Relaxed structures: TiSe2

In a sheet of TiSe2, one Se atom in 24 was replaced by P, S or As. All runs used one cell of 36 atoms, in which the atoms and the in-plane lattice relaxed.

A sheet of TiSe2, relaxed in r2SCAN (VASP):
36
Lattice="0 12.3141 0 -10.6643 -6.157 0 0 0 16.1042" pbc="T T F"
Se -8.887 -5.131 6.529
Se -7.11 -2.052 6.529
Se -3.555 -2.052 6.529
Se -8.887 1.026 6.529
Se -5.332 1.026 6.529
Se -1.777 1.026 6.529
Se -7.11 4.105 6.529
Se -3.555 4.105 6.529
Se 0 4.105 6.529
Se -5.332 7.183 6.529
Se -1.777 7.183 6.529
Se 0 10.262 6.529
Ti -8.887 -3.079 8.052
Ti -5.332 -3.079 8.052
Ti -7.11 0 8.052
Ti -3.555 0 8.052
Ti 0 0 8.052
Ti -8.887 3.079 8.052
Ti -5.332 3.079 8.052
Ti -1.777 3.079 8.052
Ti -7.11 6.157 8.052
Ti -3.555 6.157 8.052
Ti 0 6.157 8.052
Ti -1.777 9.236 8.052
Se -7.11 -4.105 9.575
Se -8.887 -1.026 9.575
Se -5.332 -1.026 9.575
Se -1.777 -1.026 9.575
Se -7.11 2.052 9.575
Se -3.555 2.052 9.575
Se 0 2.052 9.575
Se -8.887 5.131 9.575
Se -5.332 5.131 9.575
Se -1.777 5.131 9.575
Se -3.555 8.209 9.575
Se 0 8.209 9.575

P substituting for Se in a sheet of TiSe2, 1 in 24, relaxed in r2SCAN (VASP):
36
Lattice="0 12.2897 0 -10.6432 -6.1448 0 0 0 16.1042" pbc="T T F"
Se -7.091 -2.059 6.519
Se -3.537 -2.042 6.526
Se -8.869 1.012 6.526
Se -5.322 1.024 6.535
Se -1.767 1.034 6.519
Se -10.631 4.098 6.519
Se -7.108 4.098 6.519
Se -3.558 4.103 6.526
Se -0.005 4.085 6.519
Se -5.329 7.179 6.519
Se -1.774 7.169 6.535
P -8.869 -5.121 6.653
Ti -10.577 -6.107 8.023
Ti -8.869 -3.148 8.023
Ti -5.323 -3.073 8.046
Ti -8.869 3.074 8.046
Ti -1.772 3.072 8.046
Ti -7.161 6.183 8.023
Ti -10.637 -0.021 8.052
Ti -7.102 -0.021 8.052
Ti -3.526 0.005 8.052
Ti -5.337 3.089 8.052
Ti -3.57 6.15 8.052
Ti -1.759 9.234 8.052
Se -7.079 -4.087 9.592
Se -8.869 -1.032 9.576
Se -5.318 -1.023 9.573
Se -1.767 -1.02 9.576
Se -7.096 2.045 9.573
Se -3.55 2.051 9.573
Se -0.017 2.058 9.592
Se -8.869 5.101 9.592
Se -5.329 5.125 9.576
Se -1.777 5.122 9.573
Se -3.545 8.196 9.573
Se 0.001 8.19 9.573

P substituting for Se in a sheet of TiSe2, 1 in 24, relaxed in PBEsol (GPAW):
36
Lattice="0 12.0014 0 -10.3935 -6.0007 0 0 0 16.1042" pbc="T T F"
Se -6.926 -2.014 6.49
Se -3.454 -1.994 6.497
Se -8.661 0.988 6.497
Se -5.197 1 6.505
Se -1.722 1.01 6.49
Se -10.38 4.005 6.49
Se -6.943 4.005 6.49
Se -3.475 4.006 6.497
Se -0.003 3.987 6.49
Se -5.207 7.011 6.49
Se -1.732 7.001 6.505
P -8.661 -5.001 6.627
Ti -10.339 -5.969 8.031
Ti -8.661 -3.063 8.031
Ti -5.196 -3 8.048
Ti -10.39 -0.022 8.048
Ti -6.933 -0.022 8.048
Ti -3.443 0.008 8.048
Ti -8.661 2.999 8.048
Ti -5.214 3.015 8.048
Ti -1.733 3.001 8.048
Ti -6.984 6.032 8.031
Ti -3.486 6.008 8.048
Ti -1.715 9.016 8.048
Se -6.911 -3.99 9.622
Se -8.661 -1.014 9.603
Se -5.191 -0.997 9.6
Se -1.72 -0.993 9.603
Se -6.929 1.993 9.6
Se -3.47 2.004 9.6
Se -0.018 2.01 9.622
Se -8.661 4.98 9.622
Se -5.209 5.008 9.603
Se -1.738 5.004 9.6
Se -3.459 8.005 9.6
Se 0 7.994 9.6

S substituting for Se in a sheet of TiSe2, 1 in 24, relaxed in r2SCAN (VASP):
36
Lattice="0 12.294 0 -10.6469 -6.147 0 0 0 16.1042" pbc="T T F"
Se -10.638 -2.061 6.523
Se -7.107 -2.061 6.523
Se -3.549 -2.049 6.519
Se -8.872 1.024 6.519
Se -5.323 1.024 6.522
Se -1.76 1.023 6.523
Se -10.641 4.112 6.523
Se -7.104 4.112 6.523
Se -3.549 4.098 6.519
Se -5.338 7.169 6.523
Se -1.774 7.171 6.522
S -8.872 -5.122 6.716
Ti -10.621 -6.132 8.046
Ti -8.872 -3.104 8.046
Ti -5.326 -3.075 8.047
Ti -10.645 -0.004 8.043
Ti -7.1 -0.004 8.043
Ti -3.545 0 8.043
Ti -8.872 3.077 8.047
Ti -5.325 3.077 8.043
Ti -1.772 3.072 8.047
Ti -3.553 6.147 8.043
Ti -7.124 6.162 8.046
Ti -1.773 9.224 8.043
Se -7.087 -4.092 9.591
Se -8.872 -1.033 9.57
Se -5.321 -1.023 9.568
Se -1.767 -1.02 9.57
Se -7.098 2.046 9.568
Se -3.552 2.05 9.568
Se -0.011 2.055 9.591
Se -8.872 5.11 9.591
Se -5.331 5.127 9.57
Se -1.777 5.124 9.568
Se -3.546 8.197 9.568
Se 0 8.193 9.568

S substituting for Se in a sheet of TiSe2, 1 in 24, relaxed in PBEsol (GPAW):
36
Lattice="0 12.0162 0 -10.4063 -6.0081 0 0 0 16.1042" pbc="T T F"
Se -10.399 -2.012 6.497
Se -6.945 -2.012 6.497
Se -3.469 -2.003 6.494
Se -8.672 1.002 6.494
Se -5.203 1.001 6.498
Se -1.723 0.999 6.497
Se -10.402 4.016 6.497
Se -6.942 4.016 6.497
Se -3.468 4.005 6.494
Se -5.215 7.008 6.497
Se -1.734 7.009 6.498
S -8.672 -5.007 6.686
Ti -10.382 -5.994 8.04
Ti -8.672 -3.032 8.04
Ti -5.207 -3.006 8.049
Ti -10.404 -0.002 8.044
Ti -6.94 -0.002 8.044
Ti -3.466 -0.001 8.044
Ti -8.672 3.009 8.049
Ti -5.203 3.007 8.044
Ti -1.73 3.002 8.049
Ti -6.962 6.022 8.04
Ti -3.472 6.007 8.044
Ti -1.734 9.015 8.044
Se -6.929 -4 9.614
Se -8.672 -1.01 9.595
Se -5.201 -1 9.595
Se -1.727 -0.997 9.595
Se -6.937 2 9.595
Se -3.471 2.004 9.595
Se -0.009 2.008 9.614
Se -8.672 4.997 9.614
Se -5.211 5.011 9.595
Se -1.736 5.008 9.595
Se -3.467 8.012 9.595
Se 0 8.009 9.595

As substituting for Se in a sheet of TiSe2, 1 in 24, relaxed in r2SCAN (VASP):
36
Lattice="0 12.2985 0 -10.6508 -6.1492 0 0 0 16.1042" pbc="T T F"
As -8.876 -5.124 6.508
Se -7.095 -2.061 6.523
Se -3.541 -2.044 6.531
Se -8.876 1.014 6.531
Se -5.325 1.025 6.535
Se -1.768 1.035 6.523
Se -10.638 4.101 6.523
Se -7.113 4.101 6.523
Se -3.56 4.105 6.531
Se -0.005 4.088 6.523
Se -5.333 7.184 6.523
Se -1.775 7.174 6.535
Ti -10.608 -6.125 8.044
Ti -8.876 -3.124 8.044
Ti -5.325 -3.074 8.049
Ti -8.876 3.074 8.049
Ti -1.775 3.075 8.049
Ti -7.143 6.174 8.044
Ti -10.647 -0.019 8.055
Ti -7.104 -0.019 8.055
Ti -3.532 0.006 8.055
Ti -5.34 3.087 8.055
Ti -3.568 6.155 8.055
Ti -1.761 9.236 8.055
Se -7.088 -4.092 9.591
Se -8.876 -1.027 9.58
Se -5.322 -1.024 9.575
Se -1.773 -1.024 9.58
Se -7.101 2.047 9.575
Se -3.553 2.052 9.575
Se -0.013 2.057 9.591
Se -8.876 5.11 9.591
Se -5.327 5.125 9.58
Se -1.778 5.125 9.575
Se -3.548 8.201 9.575
Se 0.001 8.196 9.575

As substituting for Se in a sheet of TiSe2, 1 in 24, relaxed in PBEsol (GPAW):
36
Lattice="0 11.9992 0 -10.3916 -5.9996 0 0 0 16.1042" pbc="T T F"
As -8.66 -5 6.478
Se -6.927 -2.019 6.494
Se -3.455 -1.995 6.498
Se -8.66 0.99 6.498
Se -5.196 1 6.498
Se -1.716 1.01 6.494
Se -10.375 4.009 6.494
Se -6.944 4.009 6.494
Se -3.473 4.005 6.498
Se 0 3.981 6.494
Se -5.212 7.009 6.494
Se -1.732 7 6.498
Ti -6.929 -0.018 8.049
Ti -3.448 0.008 8.049
Ti -5.211 3.01 8.049
Ti -3.48 6.008 8.049
Ti 0.001 5.981 8.049
Ti -1.717 9.009 8.049
Ti -10.36 -5.981 8.06
Ti -8.66 -3.036 8.06
Ti -5.193 -2.998 8.05
Ti -8.66 2.996 8.05
Ti -1.735 3.001 8.05
Ti -6.959 6.018 8.06
Se -6.913 -3.991 9.627
Se -8.66 -1.006 9.609
Se -5.189 -0.996 9.602
Se -1.727 -0.997 9.609
Se -6.927 1.992 9.602
Se -3.471 2.003 9.602
Se -0.015 2.009 9.627
Se -8.66 4.982 9.627
Se -5.201 5.003 9.609
Se -1.738 5.004 9.602
Se -3.457 8.003 9.602
Se -0.001 7.992 9.602
